WTiRh3Al7 (P312)

This crystal was built from WMoPt3Al7 (P312; itself made from WAl5 by substitution) by replacing Pt by Rh, then replacing Mo by Ti.

PBE: plane-wave DFT (VASP), gave the structure
PET-OMAD-S: machine-learned potential, relaxed for itself

Computing times, on virtual CPUs of a shared server
Method | k-points | Work | Runs | Total CPU time
PBE (VASP) | 8×8×4 | 4 cells of 12 atoms, relaxed | 19 | 2.3 h
PET-OMAD-S | n/a | 4 cells of 12 atoms, relaxed, some with phonons and elastic constants | 129 | 3.8 min
This crystal was computed as one of a series. A total includes any relaxation, mostly from another method's geometry, and further runs for band edges, spin states, other properties or references, whose cells and meshes can differ.

The density of states is a broadened average over interpolated bands, and can be 20% or more from the value at the Fermi level itself.

data_WTiRh3Al7
_symmetry_space_group_name_H-M 'P312'
_symmetry_Int_Tables_number 149
_cell_length_a 4.929
_cell_length_b 4.929
_cell_length_c 8.637
_cell_angle_alpha 90
_cell_angle_beta 90
_cell_angle_gamma 120
loop_
_atom_site_label
_atom_site_fract_x
_atom_site_fract_y
_atom_site_fract_z
Al1 0 0 0
Al2 0.3407 0.0011 0.2617
Ti1 0.3333 0.6667 0
W1 0.6667 0.3333 0.5
Rh1 0 0 0.5
Rh2 0.3333 0.6667 0.5
Rh3 0.6667 0.3333 0

Method | Formation energy (eV/atom) | Volume per atom (Å³) | Bulk modulus (GPa) | Density of states within 0.4 eV of E_F (states/eV per atom)
PBE | −0.415 | 15.14 | n/a | 0.73
PET-OMAD-S | −0.427 | 14.63 | 144 | n/a

It has no band gap in PBE, and the states at the Fermi level are mainly Rh d, Ti d and W d.

At 0 K, PET-OMAD-S finds no imaginary vibration in a supercell of 48 atoms.